Crystal record: TiCu4Al3 (P4/mmm)

This crystal was built from TiRu4Al3 (I4/mmm) by rearranging the Al and Ti atoms into a pattern of space group P4/mmm, then replacing Ru by Cu.

How was it computed?
VASP relaxed the cell in r2SCAN, with PBE PAW potentials (Al, Ti_sv, Cu), a 500 eV cutoff, Gaussian smearing of 0.1 eV. A copy was also relaxed with the machine-learned potential PET-OMat-S.

Computing times, on virtual CPUs of a shared Intel Xeon server
Method | k-points | One run
r2SCAN (VASP) | 7×7×13 | not given
r2SCAN (GPAW) | 7×7×13 | 2.6 min on 8 CPUs
mBEEF (VASP) | 7×7×13 | not given
PET-OMat-S | n/a | under 1 s on 1 CPU
One run is the wall time to compute the 8-atom cell from scratch, at fixed geometry with those k-points, plus any analysis of its bands, orbitals and charges, which differs between methods.

The density of states is a broadened average over interpolated bands, and can be 20% or more from the value at the Fermi level itself.

Where are the atoms?
The crystal is tetragonal, P4/mmm (No. 123), with a = 6.096 Å, c = 2.852 Å. Its sites are Al 1c (1/2, 1/2, 0), 2f (0, 1/2, 0); Ti 1a (0, 0, 0); Cu 4k (0.259, 0.259, 1/2).

What is known of its stability?
At 0 K, PET-OMat-S finds a vibration that is very soft or unstable.

What does the calculation predict?
Formation energy (eV/atom): r2SCAN gives −0.192, PET-OMat-S gives −0.203
Volume per atom (Å³): r2SCAN gives 13.25, PET-OMat-S gives 13.63
Bulk modulus (GPa): PET-OMat-S gives 122
Density of states at E_F (states/eV per atom): r2SCAN gives 0.46

It has no band gap in r2SCAN, and the states at the Fermi level are mainly Ti d and Cu d.